Crystal record: BaLa2TiO6 (C2/m)

This crystal was derived from MgLa2TiO6 (C2/m) by replacing Mg by Ba.

How was it computed?
The geometry is from HSE06 (our DFT code, 420 eV cutoff) under symmetry constraints. Values from r2SCAN (our DFT code) and the machine-learned potential MACE-MPA-0+D3(BJ) follow a separate relaxation.

Computing times, on virtual CPUs of a shared AMD EPYC server
Method | k-points | One run
HSE06 (our DFT code) | 5×5×5 | 1.9 min on 2 CPUs
HSE06 (VASP) | 3×3×3 | not given
r2SCAN (our DFT code) | 5×5×5 | 53 s on 1 CPU
r2SCAN+D3(BJ)-ATM (our DFT code) | 5×5×5 | 35 s on 1 CPU
mTASK (VASP) | 5×5×5 | not given
B3PW91 (VASP) | 3×3×3 | not given
HSE06+BSE (VASP) | 5×5×5 | not given
MACE-MPA-0+D3(BJ) | n/a | under 1 s on 1 CPU
One run is the wall time to compute the 10-atom cell from scratch, at fixed geometry with those k-points, plus any analysis of its bands, orbitals and charges, which differs between methods. Semilocal runs correct the energies, forces and stresses of HSE06 (VASP) for a coarse k-mesh, and a single run's time leaves them out. The time of a method with +BSE in its name includes its semilocal bands and screening, but not the run whose gap it borrows.

A machine-learned potential finds that this structure, once disturbed, distorts and gains at least 72 meV per atom.

Where are the atoms?
The crystal is monoclinic, C2/m (No. 12), with a = 10.246 Å, b = 5.810 Å, c = 5.911 Å, β = 118.3°. Its sites are O 4i (0.3116, 0, 0.152), 8j (0.0917, 0.268, 0.382); Ba 2a (0, 0, 0); Ti 2d (0, 1/2, 1/2); La 4i (0.2442, 0, 0.710). Ba has 6 O at 2.53 to 2.88 Å; La has 5 O at 2.37 to 2.41 Å; Ti has 6 O at 1.95 to 2.05 Å.

What does the calculation predict?
Band gap (eV): HSE06 gives 4.50, r2SCAN gives 3.27
Formation energy (eV/atom): HSE06 gives −3.201, r2SCAN gives −3.362, MACE-MPA-0+D3(BJ) gives −3.314
Volume per atom (Å³): HSE06 gives 15.49, r2SCAN gives 15.54, MACE-MPA-0+D3(BJ) gives 15.65
Harmonic-mean electron mass (m_e): r2SCAN gives 1.401
Harmonic-mean hole mass (m_e): r2SCAN gives 1.78
Highest TO phonon at Γ (cm⁻¹): MACE-MPA-0+D3(BJ) gives 644

In HSE06 the gap is indirect; the conduction edge is mainly Ti d.

What is known of its stability?
At 0 K, PBEsol in our DFT code finds it unstable against strain.